Computed properties of TaMoCu3Ni3 (P3m1)

This crystal was derived from Mo2Ru3Ni3 (P-6m2; itself made from WCo3 by substitution) by replacing Ru by Cu, then making a 2 + 2 superlattice of Mo and Ta (0001) planes.

Structure relaxed by r2SCAN in the program VASP. Relaxed separately: PBEsol (VASP) and the machine-learned potential MACE-MPA-0.

Computing times, on virtual CPUs of a shared Intel Xeon server
Method | k-points | One run
r2SCAN (VASP) | 7×7×4 | not given
r2SCAN (GPAW) | 7×7×4 | 45 min on 8 CPUs
PBEsol (VASP) | 7×7×4 | not given
MS-B86bl (VASP) | 7×7×4 | not given
MACE-MPA-0 | n/a | under 1 s on 1 CPU
One run is the wall time to compute the 16-atom cell from scratch, at fixed geometry with those k-points, plus any analysis of its bands, orbitals and charges, which differs between methods.

The properties listed below are for a state with no moment on Ni. The density of states is a broadened average over interpolated bands, and can be 20% or more from the value at the Fermi level itself.

data_TaMoCu3Ni3
_symmetry_space_group_name_H-M 'P3m1'
_symmetry_Int_Tables_number 156
_cell_length_a 5.209
_cell_length_b 5.209
_cell_length_c 8.432
_cell_angle_alpha 90
_cell_angle_beta 90
_cell_angle_gamma 120
loop_
_atom_site_label
_atom_site_fract_x
_atom_site_fract_y
_atom_site_fract_z
Ni1 0.0017 0.5008 0.2509
Ni2 0.5035 0.0071 0.7495
Ta1 0.6667 0.3333 0.0014
Mo1 0.6667 0.3333 0.499
Ta2 0 0 0.2506
Mo2 0 0 0.7494
Cu1 0.1729 0.3457 0.9973
Cu2 0.1725 0.345 0.5022

Formation energy (eV/atom): r2SCAN gives 0.104, PBEsol gives 0.063, MACE-MPA-0 gives 0.036
Volume per atom (Å³): r2SCAN gives 12.38, PBEsol gives 12.23, MACE-MPA-0 gives 12.70
Bulk modulus (GPa): MACE-MPA-0 gives 177
Density of states within 0.4 eV of E_F (states/eV per atom): r2SCAN gives 0.94, PBEsol gives 0.98

It has no band gap in r2SCAN, and the states at the Fermi level are mainly Ni d and Mo d.

At 0 K, MACE-MPA-0 finds no imaginary vibration in a supercell of 64 atoms. In r2SCAN it is unstable against its elements.